Relaxed structures: LaScNb2O8

Superlattices of LaScNb2O8 and LaScTa2O8 were built with (110) interfaces. Each has n planes of Nb and then n of Ta, and n was varied. Each stands free: its atoms and lattice relaxed, so the two kinds of layer share one in-plane lattice. The two pure crystals are given unstrained, in the same structure.

LaScTaNbO8 (I-4), 1 + 1 superlattice, unstable to distortion according to a learned potential, relaxed in PBEsol (VASP):
{"group": "I-4", "cell": {"a": 5.187, "c": 10.916}, "sites": [["La", "2c", 0, 0.5, 0.25], ["Nb", "2d", 0, 0.5, 0.75], ["O", "8g", 0.1666, 0.2507, 0.8464], ["O", "8g", 0.196, 0.7529, 0.4143], ["Sc", "2a", 0, 0, 0], ["Ta", "2b", 0, 0, 0.5]]}

LaScTa2O8 (I-4), unstable to distortion according to a learned potential, relaxed in PBEsol (VASP):
{"group": "I-4", "cell": {"a": 5.196, "c": 10.872}, "sites": [["La", "2d", 0, 0.5, 0.75], ["O", "8g", 0.1675, 0.7507, 0.1527], ["O", "8g", 0.1977, 0.2437, 0.587], ["Sc", "2a", 0, 0, 0], ["Ta", "2b", 0, 0, 0.5], ["Ta", "2c", 0, 0.5, 0.25]]}
